Relaxed structures: Zn6S2Se3Te

A uniaxial stress strained Zn6S2Se3Te along [010]. Positive strain is tensile. Indices refer to the conventional cell of the ordered crystal (Cm). On the hexagonal axes of the simpler crystal in which S and Te aren't told apart, [010] is of the type <11-20>. The atoms and the rest of the lattice relaxed, so that the only stress is the imposed one.

Zn6S2Se3Te (Cm), -1.2% uniaxial strain along [010], relaxed in PBEsol (VASP):
{"group": "Cm", "cell": {"a": 13.177, "b": 3.93, "c": 11.283, "beta": 115.23}, "sites": [["S", "2a", 0.1689, 0, 0.7193], ["S", "2a", 0.3305, 0.5, 0.032], ["Se", "2a", 0.1676, 0, 0.1989], ["Se", "2a", 0.3329, 0.5, 0.5488], ["Se", "2a", 0.4989, 0, 0.8735], ["Te", "2a", 0.0004, 0.5, 0.3734], ["Zn", "2a", 0.0076, 0, 0.5241], ["Zn", "2a", 0.1692, 0.5, 0.8342], ["Zn", "2a", 0.1784, 0.5, 0.3309], ["Zn", "2a", 0.3248, 0, 0.6717], ["Zn", "2a", 0.3275, 0, 0.145], ["Zn", "2a", 0.4932, 0.5, 0.9981]]}

Zn6S2Se3Te (Cm), -2.4% uniaxial strain along [010], relaxed in PBEsol (VASP):
{"group": "Cm", "cell": {"a": 13.194, "b": 3.882, "c": 11.361, "beta": 115.39}, "sites": [["S", "2a", 0.1695, 0, 0.9684], ["S", "2a", 0.331, 0.5, 0.2813], ["Se", "2a", 0.0011, 0.5, 0.127], ["Se", "2a", 0.1671, 0, 0.4519], ["Se", "2a", 0.3324, 0.5, 0.8016], ["Te", "2a", 0.4996, 0, 0.627], ["Zn", "2a", 0.0068, 0, 0.0013], ["Zn", "2a", 0.1724, 0.5, 0.8543], ["Zn", "2a", 0.1751, 0.5, 0.3279], ["Zn", "2a", 0.3217, 0, 0.6685], ["Zn", "2a", 0.3308, 0, 0.1653], ["Zn", "2a", 0.4924, 0.5, 0.4754]]}

Zn6S2Se3Te (Cm), -3.6% uniaxial strain along [010], relaxed in PBEsol (VASP):
{"group": "Cm", "cell": {"a": 13.212, "b": 3.835, "c": 11.439, "beta": 115.53}, "sites": [["S", "2a", 0.1691, 0, 0.7181], ["S", "2a", 0.3304, 0.5, 0.0312], ["Se", "2a", 0.1675, 0, 0.1979], ["Se", "2a", 0.333, 0.5, 0.5474], ["Se", "2a", 0.4989, 0, 0.8724], ["Te", "2a", 0.0003, 0.5, 0.3724], ["Zn", "2a", 0.0076, 0, 0.5252], ["Zn", "2a", 0.1693, 0.5, 0.8352], ["Zn", "2a", 0.1782, 0.5, 0.332], ["Zn", "2a", 0.3251, 0, 0.6726], ["Zn", "2a", 0.3275, 0, 0.1464], ["Zn", "2a", 0.4931, 0.5, 0.9992]]}

Zn6S2Se3Te (Cm), -3.6% uniaxial strain along [010], other dimensions held, relaxed in PBEsol (VASP):
{"group": "Cm", "cell": {"a": 13.16, "b": 3.835, "c": 11.203, "beta": 115.07}, "sites": [["S", "2a", 0.1689, 0, 0.7184], ["S", "2a", 0.3305, 0.5, 0.0309], ["Se", "2a", 0.1675, 0, 0.1975], ["Se", "2a", 0.333, 0.5, 0.5477], ["Se", "2a", 0.4989, 0, 0.8721], ["Te", "2a", 0.0004, 0.5, 0.3721], ["Zn", "2a", 0.0076, 0, 0.5255], ["Zn", "2a", 0.1691, 0.5, 0.8353], ["Zn", "2a", 0.1786, 0.5, 0.3321], ["Zn", "2a", 0.3247, 0, 0.6729], ["Zn", "2a", 0.3277, 0, 0.1461], ["Zn", "2a", 0.4932, 0.5, 0.9994]]}
